Relaxed structures: GaBNP

Biaxial strain was applied to GaBNP in the (0001) plane. Positive strain is tensile. Indices refer to the conventional cell of the ordered crystal (P3m1). The atoms and the rest of the lattice relaxed, so that the only stress is the imposed one.

GaBNP (P3m1), relaxed in AM05 (VASP):
{"group": "P3m1", "cell": {"a": 3.178, "c": 5.347}, "sites": [["B", "1a", 0, 0, 0.4581], ["Ga", "1b", "1/3", "2/3", 0.0334], ["N", "1a", 0, 0, 0.1632], ["P", "1b", "1/3", "2/3", 0.5953]]}

GaBNP (P3m1), relaxed in TPSS (VASP):
{"group": "P3m1", "cell": {"a": 3.2, "c": 5.378}, "sites": [["B", "1a", 0, 0, 0.4589], ["Ga", "1b", "1/3", "2/3", 0.033], ["N", "1a", 0, 0, 0.1636], ["P", "1b", "1/3", "2/3", 0.5946]]}

GaBNP (P3m1), +1.2% biaxial strain in the (0001) plane, relaxed in PBEsol (Quantum ESPRESSO):
{"group": "P3m1", "cell": {"a": 3.218, "c": 5.338}, "sites": [["B", "1a", 0, 0, 0.4584], ["Ga", "1b", "1/3", "2/3", 0.034], ["N", "1a", 0, 0, 0.1629], ["P", "1b", "1/3", "2/3", 0.5947]]}

GaBNP (P3m1), +1.2% biaxial strain in the (0001) plane, relaxed in AM05 (VASP):
{"group": "P3m1", "cell": {"a": 3.216, "c": 5.333}, "sites": [["B", "1a", 0, 0, 0.4583], ["Ga", "1b", "1/3", "2/3", 0.0345], ["N", "1a", 0, 0, 0.1623], ["P", "1b", "1/3", "2/3", 0.5949]]}

GaBNP (P3m1), +1.2% biaxial strain in the (0001) plane, relaxed in TPSS (VASP):
{"group": "P3m1", "cell": {"a": 3.238, "c": 5.364}, "sites": [["B", "1a", 0, 0, 0.4589], ["Ga", "1b", "1/3", "2/3", 0.0342], ["N", "1a", 0, 0, 0.1627], ["P", "1b", "1/3", "2/3", 0.5942]]}

GaBNP (P3m1), +1.2% biaxial strain in the (0001) plane, relaxed in PBE (CP2K):
{"group": "P3m1", "cell": {"a": 3.255, "c": 5.389}, "sites": [["B", "1a", 0, 0, 0.4589], ["Ga", "1b", "1/3", "2/3", 0.0337], ["N", "1a", 0, 0, 0.1641], ["P", "1b", "1/3", "2/3", 0.5934]]}

GaBNP (P3m1), +2.4% biaxial strain in the (0001) plane, relaxed in PBEsol (Quantum ESPRESSO):
{"group": "P3m1", "cell": {"a": 3.256, "c": 5.324}, "sites": [["B", "1a", 0, 0, 0.4585], ["Ga", "1b", "1/3", "2/3", 0.0351], ["N", "1a", 0, 0, 0.1621], ["P", "1b", "1/3", "2/3", 0.5943]]}

GaBNP (P3m1), +2.4% biaxial strain in the (0001) plane, relaxed in AM05 (VASP):
{"group": "P3m1", "cell": {"a": 3.254, "c": 5.32}, "sites": [["B", "1a", 0, 0, 0.4584], ["Ga", "1b", "1/3", "2/3", 0.0356], ["N", "1a", 0, 0, 0.1616], ["P", "1b", "1/3", "2/3", 0.5945]]}

GaBNP (P3m1), +2.4% biaxial strain in the (0001) plane, relaxed in TPSS (VASP):
{"group": "P3m1", "cell": {"a": 3.276, "c": 5.351}, "sites": [["B", "1a", 0, 0, 0.4589], ["Ga", "1b", "1/3", "2/3", 0.0352], ["N", "1a", 0, 0, 0.1619], ["P", "1b", "1/3", "2/3", 0.5939]]}

GaBNP (P3m1), +2.4% biaxial strain in the (0001) plane, relaxed in PBE (CP2K):
{"group": "P3m1", "cell": {"a": 3.293, "c": 5.377}, "sites": [["B", "1a", 0, 0, 0.4587], ["Ga", "1b", "1/3", "2/3", 0.0349], ["N", "1a", 0, 0, 0.1633], ["P", "1b", "1/3", "2/3", 0.5931]]}

GaBNP (P3m1), +3.6% biaxial strain in the (0001) plane, relaxed in PBEsol (Quantum ESPRESSO):
{"group": "P3m1", "cell": {"a": 3.294, "c": 5.311}, "sites": [["B", "1a", 0, 0, 0.4584], ["Ga", "1b", "1/3", "2/3", 0.0361], ["N", "1a", 0, 0, 0.1615], ["P", "1b", "1/3", "2/3", 0.594]]}

GaBNP (P3m1), +3.6% biaxial strain in the (0001) plane, relaxed in AM05 (VASP):
{"group": "P3m1", "cell": {"a": 3.292, "c": 5.307}, "sites": [["B", "1a", 0, 0, 0.4584], ["Ga", "1b", "1/3", "2/3", 0.0366], ["N", "1a", 0, 0, 0.1609], ["P", "1b", "1/3", "2/3", 0.5941]]}

GaBNP (P3m1), +3.6% biaxial strain in the (0001) plane, relaxed in TPSS (VASP):
{"group": "P3m1", "cell": {"a": 3.315, "c": 5.338}, "sites": [["B", "1a", 0, 0, 0.4588], ["Ga", "1b", "1/3", "2/3", 0.0362], ["N", "1a", 0, 0, 0.1613], ["P", "1b", "1/3", "2/3", 0.5937]]}

GaBNP (P3m1), +3.6% biaxial strain in the (0001) plane, relaxed in PBE (CP2K):
{"group": "P3m1", "cell": {"a": 3.332, "c": 5.365}, "sites": [["B", "1a", 0, 0, 0.4586], ["Ga", "1b", "1/3", "2/3", 0.0359], ["N", "1a", 0, 0, 0.1627], ["P", "1b", "1/3", "2/3", 0.5929]]}

GaBNP (P3m1), +3.6% biaxial strain in the (0001) plane, other dimensions held, relaxed in PBEsol (Quantum ESPRESSO):
{"group": "P3m1", "cell": {"a": 3.294, "c": 5.352}, "sites": [["B", "1a", 0, 0, 0.4579], ["Ga", "1b", "1/3", "2/3", 0.036], ["N", "1a", 0, 0, 0.1623], ["P", "1b", "1/3", "2/3", 0.5938]]}

GaBNP (P3m1), +3.6% biaxial strain in the (0001) plane, other dimensions held, relaxed in AM05 (VASP):
{"group": "P3m1", "cell": {"a": 3.292, "c": 5.347}, "sites": [["B", "1a", 0, 0, 0.4579], ["Ga", "1b", "1/3", "2/3", 0.0364], ["N", "1a", 0, 0, 0.1618], ["P", "1b", "1/3", "2/3", 0.5939]]}

GaBNP (P3m1), +3.6% biaxial strain in the (0001) plane, other dimensions held, relaxed in TPSS (VASP):
{"group": "P3m1", "cell": {"a": 3.315, "c": 5.378}, "sites": [["B", "1a", 0, 0, 0.4583], ["Ga", "1b", "1/3", "2/3", 0.0361], ["N", "1a", 0, 0, 0.1621], ["P", "1b", "1/3", "2/3", 0.5934]]}

GaBNP (P3m1), +3.6% biaxial strain in the (0001) plane, other dimensions held, relaxed in PBE (CP2K):
{"group": "P3m1", "cell": {"a": 3.332, "c": 5.403}, "sites": [["B", "1a", 0, 0, 0.4581], ["Ga", "1b", "1/3", "2/3", 0.0358], ["N", "1a", 0, 0, 0.1635], ["P", "1b", "1/3", "2/3", 0.5926]]}
